Relaxed structures: FePtNi6

A uniaxial stress strained FePtNi6 along [110]. Positive strain is tensile. The atoms and the rest of the lattice relaxed, so that the only stress is the imposed one.

FePtNi6 (P4/mmm), +1% uniaxial strain along [110], spin-polarized, relaxed in PBE:
{"group": "Cmmm", "cell": {"a": 5.104, "b": 5.154, "c": 7.128}, "sites": [["Fe", "2a", 0, 0, 0], ["Ni", "2b", 0, 0.5, 0], ["Ni", "2c", 0, 0.5, 0.5], ["Ni", "8m", 0.25, 0.25, 0.2391], ["Pt", "2d", 0, 0, 0.5]]}

FePtNi6 (P4/mmm), +2% uniaxial strain along [110], spin-polarized, relaxed in PBE:
{"group": "Cmmm", "cell": {"a": 5.105, "b": 5.205, "c": 7.085}, "sites": [["Fe", "2a", 0, 0, 0], ["Ni", "2b", 0, 0.5, 0], ["Ni", "2c", 0, 0.5, 0.5], ["Ni", "8m", 0.25, 0.25, 0.239], ["Pt", "2d", 0, 0, 0.5]]}

FePtNi6 (P4/mmm), +3% uniaxial strain along [110], spin-polarized, relaxed in PBE:
{"group": "Cmmm", "cell": {"a": 5.105, "b": 5.256, "c": 7.041}, "sites": [["Fe", "2a", 0, 0, 0], ["Ni", "2b", 0, 0.5, 0], ["Ni", "2c", 0, 0.5, 0.5], ["Ni", "8m", 0.25, 0.25, 0.2389], ["Pt", "2d", 0, 0, 0.5]]}

FePtNi6 (P4/mmm), +3% uniaxial strain along [110], other dimensions held, spin-polarized, relaxed in PBE:
{"group": "Cmmm", "cell": {"a": 5.103, "b": 5.256, "c": 7.17}, "sites": [["Fe", "2a", 0, 0, 0], ["Ni", "2b", 0, 0.5, 0], ["Ni", "2c", 0, 0.5, 0.5], ["Ni", "8m", 0.25, 0.25, 0.2393], ["Pt", "2d", 0, 0, 0.5]]}
